Crystal record: Hf2Ti2Cr3N7 (R3m)

The starting structure is that of TiN (Fm-3m), with 3/7 of the Ti replaced by Cr and 2/7 of the Ti replaced by Hf in one ordered arrangement.

The geometry is from r2SCAN (our DFT code, 500 eV cutoff) under symmetry constraints. Values from PBEsol (our DFT code) and the machine-learned potential MACE-MPA-0 follow a separate relaxation.

Computing times, on virtual CPUs of a shared AMD EPYC server
Method | k-points | One run
r2SCAN (our DFT code) | 11×11×11 | 3.1 min on 8 CPUs
r2SCAN (VASP) | 11×11×11 | not given
PBEsol (our DFT code) | 11×11×11 | 2.9 min on 4 CPUs
r2SCAN+rVV10 (our DFT code) | 11×11×11 | 3.5 min on 2 CPUs
MACE-MPA-0 | n/a | under 1 s on 1 CPU
PBEsol+DMFT (w2dynamics) | 12×12×12 | not given
One run is the wall time to compute the 14-atom cell from scratch, at fixed geometry with those k-points, plus any analysis of its bands, orbitals and charges, which differs between methods. DMFT's k-points and times are for primitive cells, which can have fewer atoms, and one run covers its bands and all the iterations of its loop.

r2SCAN tends to overstate a metal's moments. The density of states is a broadened average over interpolated bands, and can be 20% or more from the value at the Fermi level itself. Bulk Hf2Ti2Cr3N7 was computed with parallel spins. At its relaxed geometry under PBEsol, the lower of two antiparallel starts ends within 15 meV per magnetic atom, so the true order is left open. The k-mesh alone can make changes of about 3% in the density of states, so its trend here is hardly resolved.

data_Hf2Ti2Cr3N7
_symmetry_space_group_name_H-M 'R3m'
_symmetry_Int_Tables_number 160
_cell_length_a 3.07
_cell_length_b 3.07
_cell_length_c 50.737
_cell_angle_alpha 90
_cell_angle_beta 90
_cell_angle_gamma 120
loop_
_atom_site_label
_atom_site_fract_x
_atom_site_fract_y
_atom_site_fract_z
N1 0 0 0.6397
N2 0 0 0.9281
N3 0 0 0.2139
N4 0 0 0.5024
N5 0 0 0.7847
N6 0 0 0.0731
N7 0 0 0.3585
Ti1 0 0 0.5711
Ti2 0 0 0.7152
Cr1 0 0 0.2826
Cr2 0 0 0.8592
Cr3 0 0 0.4285
Hf1 0 0 0.9994
Hf2 0 0 0.1435

At 0 K, MACE-MPA-0 finds no imaginary vibration in a supercell of 56 atoms.

Property | Method and value
Formation energy (eV/atom) | PBEsol gives −1.295, MACE-MPA-0 gives −1.179
Bulk modulus (GPa) | MACE-MPA-0 gives 233
Density of states within 0.4 eV of E_F (states/eV per atom) | PBEsol gives 0.33

The hybrid HSE06 in our DFT code has no result, as its electronic state failed the program's own checks. The hybrid HSE03 in our DFT code has no result, as its electronic state failed the program's own checks.